Relaxed structures: Zr2CoNi

The amount of Al in Zr2CoNi was varied, by putting it in place of one Co atom in cells of 32 and 16 atoms. In each cell the atoms and the lattice relaxed.

Zr2CoNi (P21/m), relaxed in HSE06:
{"group": "P2_1/m", "cell": {"a": 5.246, "b": 4.03, "c": 6.376, "beta": 107.4}, "sites": [["Co", "2e", 0.3195, 0.25, 0.7089], ["Ni", "2e", 0.3331, 0.25, 0.2057], ["Zr", "2e", 0.2219, 0.75, 0.4354], ["Zr", "2e", 0.2246, 0.75, 0.9281]]}

Al substituting for Co in Zr2CoNi (P21/m), 12.5% Al, relaxed in r2SCAN:
32
Lattice="-3.2489 4.0604 -6.2858 3.2489 4.0604 6.2858 7.1883 0 -6.1079" pbc="T T T"
Zr 4.216 3.045 -9.656
Co 4.215 5.101 -7.942
Ni 5.819 3.045 -7.403
Zr 3.318 3.045 -6.632
Zr 0.721 4.82 -5.852
Zr 5.874 0.958 -5.682
Zr 5.874 5.133 -5.682
Ni -1.851 5.104 -4.961
Ni 3.301 1.046 -4.876
Ni 3.301 5.045 -4.876
Co 4.983 3.045 -4.409
Co -0.338 3.045 -4.333
Co 4.898 7.106 -4.277
Zr 2.337 7.106 -3.456
Zr 2.301 3.045 -3.435
Zr 7.431 3.045 -3.383
Zr -0.306 5.028 -2.671
Zr 4.925 1.111 -2.634
Zr 4.925 4.979 -2.634
Co 2.263 1.005 -1.762
Co 2.263 5.085 -1.762
Co 7.464 5.05 -1.656
Ni 3.973 7.106 -1.429
Ni 9.094 3.045 -1.145
Ni 3.805 3.045 -1
Zr 1.172 3.045 -0.489
Zr 1.304 7.106 -0.431
Zr 6.48 3.045 -0.275
Zr 3.97 5.331 0.433
Ni 1.397 5.047 1.324
Al 2.937 3.045 1.645
Zr 2.943 5.123 3.615

Al substituting for Co in Zr2CoNi (P21/m), 12.5% Al, relaxed in PBEsol:
32
Lattice="-3.1785 4.0255 -6.226 3.1785 4.0255 6.226 7.1631 0 -6.1172" pbc="T T T"
Zr 4.235 3.019 -9.627
Co 4.235 5.059 -7.927
Ni 5.804 3.019 -7.359
Zr 3.318 3.019 -6.621
Zr 0.761 4.795 -5.807
Zr 5.864 0.923 -5.683
Zr 5.864 5.115 -5.683
Ni 3.311 1.035 -4.87
Ni -1.815 5.05 -4.926
Ni 3.311 5.004 -4.87
Co 4.961 3.019 -4.442
Co -0.311 3.019 -4.326
Co 4.867 7.045 -4.247
Zr 2.335 7.045 -3.459
Zr 2.303 3.019 -3.435
Zr 7.373 3.019 -3.434
Zr 4.9 1.116 -2.637
Zr 4.9 4.922 -2.637
Zr -0.284 4.959 -2.649
Co 2.262 1.005 -1.765
Co 2.262 5.033 -1.765
Co 7.413 5.005 -1.701
Ni 3.945 7.045 -1.439
Ni 9.037 3.019 -1.254
Ni 3.786 3.019 -1.002
Zr 1.161 3.019 -0.487
Zr 1.296 7.045 -0.453
Zr 6.435 3.019 -0.324
Zr 3.94 5.269 0.419
Ni 1.363 5.014 1.3
Al 2.884 3.019 1.659
Zr 2.895 5.105 3.577

Al substituting for Co in Zr2CoNi (P21/m), 12.5% Al, relaxed in HSE06:
32
Lattice="-3.2865 4.0804 -6.2476 3.2865 4.0804 6.2476 7.1158 0 -5.9902" pbc="T T T"
Zr 4.132 3.06 -9.518
Co 4.119 5.121 -7.826
Ni 5.75 3.06 -7.291
Zr 3.268 3.06 -6.531
Zr 0.655 4.831 -5.794
Zr 5.796 0.982 -5.578
Zr 5.796 5.139 -5.578
Ni -1.88 5.139 -4.916
Ni 3.241 1.048 -4.801
Ni 3.241 5.073 -4.801
Co -0.35 3.06 -4.282
Co 4.943 3.06 -4.289
Co 4.879 7.141 -4.226
Zr 2.274 3.06 -3.373
Zr 2.306 7.141 -3.386
Zr 7.37 3.06 -3.267
Zr -0.32 5.05 -2.655
Zr 4.893 1.089 -2.579
Zr 4.893 5.032 -2.579
Co 2.223 1.004 -1.74
Co 2.223 5.116 -1.74
Co 7.405 5.08 -1.579
Ni 3.943 7.141 -1.384
Ni 3.792 3.06 -1.002
Ni 9.05 3.06 -1.025
Zr 1.185 3.06 -0.481
Zr 1.293 7.141 -0.415
Zr 6.454 3.06 -0.225
Zr 3.942 5.37 0.453
Ni 1.407 5.062 1.332
Al 2.965 3.06 1.639
Zr 2.966 5.151 3.592

Al substituting for Co in Zr2CoNi (P21/m), 25% Al, relaxed in r2SCAN:
16
Lattice="-5.3641 4.1022 0.0589 -5.3641 -4.1022 0.0589 3.1615 0 6.0629" pbc="T T T"
Zr -1.336 1.165 0.433
Zr -6.7 0.886 0.492
Ni -3.955 -3.018 1.283
Ni -3.955 0.967 1.283
Co -7.783 -1.026 1.845
Al -2.483 -1.026 1.851
Zr -5.2 -1.026 2.694
Zr -5.045 3.077 2.685
Zr -2.458 -3.271 3.573
Zr -2.458 1.22 3.573
Co 0.181 1.024 4.298
Co -5.183 1.027 4.357
Ni -3.509 -1.026 4.731
Ni -3.591 3.077 5.089
Zr -0.9 -1.026 5.519
Zr -6.158 -1.026 5.741

Al substituting for Co in Zr2CoNi (P21/m), 25% Al, relaxed in PBEsol:
16
Lattice="-5.2765 4.058 0.024 -5.2765 -4.058 0.024 3.1498 0 6.1028" pbc="T T T"
Zr -6.573 -2.89 0.438
Zr -6.573 0.861 0.438
Ni -3.89 -2.993 1.27
Ni -3.89 0.964 1.27
Co -7.655 -1.014 1.805
Al -2.415 -1.014 1.805
Zr -5.106 -1.014 2.671
Zr -4.951 3.043 2.683
Zr -2.385 -3.223 3.556
Zr -2.385 1.194 3.556
Co 0.205 1.019 4.327
Co -5.072 1.01 4.351
Ni -3.419 -1.014 4.699
Ni -3.497 3.043 5.084
Zr -0.852 -1.014 5.55
Zr -6.045 -1.014 5.726

Al substituting for Co in Zr2CoNi (P21/m), 25% Al, relaxed in HSE06:
16
Lattice="-5.3772 4.1529 0.1082 -5.3772 -4.1529 0.1082 3.1118 0 5.8962" pbc="T T T"
Zr -1.373 1.146 0.452
Zr -6.751 0.931 0.56
Ni -3.964 -3.043 1.265
Ni -3.964 0.966 1.265
Co -7.789 -1.038 1.861
Al -2.507 -1.038 1.917
Zr -5.231 -1.038 2.674
Zr -5.06 3.115 2.661
Zr -2.492 1.267 3.523
Zr -7.869 0.81 3.631
Co 0.126 1.031 4.187
Co -5.251 1.046 4.296
Ni -3.571 -1.038 4.686
Ni -3.654 3.115 5.003
Zr -0.974 -1.038 5.373
Zr -6.195 -1.038 5.656
